Relaxed structures: SrPbCu4O6

A uniaxial stress strained SrPbCu4O6 along [100]. Positive strain is tensile. Indices refer to the conventional cell of the ordered crystal (C2/m). The atoms and the rest of the lattice relaxed, so that the only stress is the imposed one.

SrPbCu4O6 (C2/m), relaxed in PBEsol (VASP):
{"group": "C2/m", "cell": {"a": 7.809, "b": 7.088, "c": 6.086, "beta": 108.77}, "sites": [["Cu", "8j", 0.1671, 0.2519, 0.6712], ["O", "4e", 0.25, 0.25, 0], ["O", "8j", 0.0863, 0.2568, 0.3432], ["Pb", "2a", 0, 0, 0], ["Sr", "2b", 0, 0.5, 0]]}

SrPbCu4O6 (C2/m), relaxed in GAM (VASP):
{"group": "C2/m", "cell": {"a": 8.056, "b": 7.361, "c": 6.239, "beta": 108.88}, "sites": [["Cu", "8j", 0.1668, 0.2522, 0.6684], ["O", "4e", 0.25, 0.25, 0], ["O", "8j", 0.0853, 0.2579, 0.3403], ["Pb", "2a", 0, 0, 0], ["Sr", "2b", 0, 0.5, 0]]}

SrPbCu4O6 (C2/m), -1.5% uniaxial strain along [100], relaxed in r2SCAN (VASP):
{"group": "C2/m", "cell": {"a": 7.724, "b": 7.151, "c": 6.14, "beta": 108.41}, "sites": [["Cu", "8j", 0.1672, 0.2528, 0.6712], ["O", "4e", 0.25, 0.25, 0], ["O", "8j", 0.0863, 0.2577, 0.3435], ["Pb", "2a", 0, 0, 0], ["Sr", "2b", 0, 0.5, 0]]}

SrPbCu4O6 (C2/m), -1.5% uniaxial strain along [100], relaxed in PBEsol (VASP):
{"group": "C2/m", "cell": {"a": 7.692, "b": 7.109, "c": 6.119, "beta": 108.4}, "sites": [["Cu", "8j", 0.1672, 0.2522, 0.6718], ["O", "4e", 0.25, 0.25, 0], ["O", "8j", 0.0866, 0.2576, 0.344], ["Pb", "2a", 0, 0, 0], ["Sr", "2b", 0, 0.5, 0]]}

SrPbCu4O6 (C2/m), -1.5% uniaxial strain along [100], relaxed in GAM (VASP):
{"group": "C2/m", "cell": {"a": 7.936, "b": 7.37, "c": 6.276, "beta": 108.48}, "sites": [["Cu", "8j", 0.1666, 0.2524, 0.6688], ["O", "4e", 0.25, 0.25, 0], ["O", "8j", 0.0858, 0.2586, 0.3413], ["Pb", "2a", 0, 0, 0], ["Sr", "2b", 0, 0.5, 0]]}

SrPbCu4O6 (C2/m), -3% uniaxial strain along [100], relaxed in r2SCAN (VASP):
{"group": "C2/m", "cell": {"a": 7.606, "b": 7.175, "c": 6.174, "beta": 108.02}, "sites": [["Cu", "8j", 0.1676, 0.2533, 0.6717], ["O", "4e", 0.25, 0.25, 0], ["O", "8j", 0.0864, 0.259, 0.3442], ["Pb", "2a", 0, 0, 0], ["Sr", "2b", 0, 0.5, 0]]}

SrPbCu4O6 (C2/m), -3% uniaxial strain along [100], relaxed in PBEsol (VASP):
{"group": "C2/m", "cell": {"a": 7.575, "b": 7.134, "c": 6.155, "beta": 108.01}, "sites": [["Cu", "8j", 0.1676, 0.2527, 0.6724], ["O", "4e", 0.25, 0.25, 0], ["O", "8j", 0.0866, 0.2589, 0.3449], ["Pb", "2a", 0, 0, 0], ["Sr", "2b", 0, 0.5, 0]]}

SrPbCu4O6 (C2/m), -3% uniaxial strain along [100], relaxed in GAM (VASP):
{"group": "C2/m", "cell": {"a": 7.815, "b": 7.383, "c": 6.319, "beta": 108.1}, "sites": [["Cu", "8j", 0.1665, 0.2527, 0.6695], ["O", "4e", 0.25, 0.25, 0], ["O", "8j", 0.0863, 0.2596, 0.3426], ["Pb", "2a", 0, 0, 0], ["Sr", "2b", 0, 0.5, 0]]}

SrPbCu4O6 (C2/m), -4.5% uniaxial strain along [100], relaxed in r2SCAN (VASP):
{"group": "C2/m", "cell": {"a": 7.489, "b": 7.203, "c": 6.211, "beta": 107.64}, "sites": [["Cu", "8j", 0.1682, 0.2539, 0.6724], ["O", "4e", 0.25, 0.25, 0], ["O", "8j", 0.0864, 0.261, 0.3451], ["Pb", "2a", 0, 0, 0], ["Sr", "2b", 0, 0.5, 0]]}

SrPbCu4O6 (C2/m), -4.5% uniaxial strain along [100], relaxed in PBEsol (VASP):
{"group": "C2/m", "cell": {"a": 7.457, "b": 7.163, "c": 6.195, "beta": 107.61}, "sites": [["Cu", "8j", 0.1682, 0.2534, 0.6733], ["O", "4e", 0.25, 0.25, 0], ["O", "8j", 0.0867, 0.2611, 0.3459], ["Pb", "2a", 0, 0, 0], ["Sr", "2b", 0, 0.5, 0]]}

SrPbCu4O6 (C2/m), -4.5% uniaxial strain along [100], relaxed in GAM (VASP):
{"group": "C2/m", "cell": {"a": 7.694, "b": 7.399, "c": 6.365, "beta": 107.7}, "sites": [["Cu", "8j", 0.1668, 0.2533, 0.6701], ["O", "4e", 0.25, 0.25, 0], ["O", "8j", 0.0866, 0.2611, 0.3439], ["Pb", "2a", 0, 0, 0], ["Sr", "2b", 0, 0.5, 0]]}

SrPbCu4O6 (C2/m), -4.5% uniaxial strain along [100], other dimensions held, relaxed in r2SCAN (VASP):
{"group": "C2/m", "cell": {"a": 7.489, "b": 7.13, "c": 6.082, "beta": 108.0}, "sites": [["Cu", "8j", 0.1679, 0.2538, 0.6719], ["O", "4e", 0.25, 0.25, 0], ["O", "8j", 0.0857, 0.261, 0.342], ["Pb", "2a", 0, 0, 0], ["Sr", "2b", 0, 0.5, 0]]}

SrPbCu4O6 (C2/m), -4.5% uniaxial strain along [100], other dimensions held, relaxed in PBEsol (VASP):
{"group": "C2/m", "cell": {"a": 7.457, "b": 7.088, "c": 6.058, "beta": 107.99}, "sites": [["Cu", "8j", 0.1678, 0.2534, 0.6725], ["O", "4e", 0.25, 0.25, 0], ["O", "8j", 0.086, 0.2612, 0.3424], ["Pb", "2a", 0, 0, 0], ["Sr", "2b", 0, 0.5, 0]]}

SrPbCu4O6 (C2/m), -4.5% uniaxial strain along [100], other dimensions held, relaxed in GAM (VASP):
{"group": "C2/m", "cell": {"a": 7.694, "b": 7.36, "c": 6.211, "beta": 108.08}, "sites": [["Cu", "8j", 0.1666, 0.2534, 0.6696], ["O", "4e", 0.25, 0.25, 0], ["O", "8j", 0.0858, 0.2615, 0.3401], ["Pb", "2a", 0, 0, 0], ["Sr", "2b", 0, 0.5, 0]]}
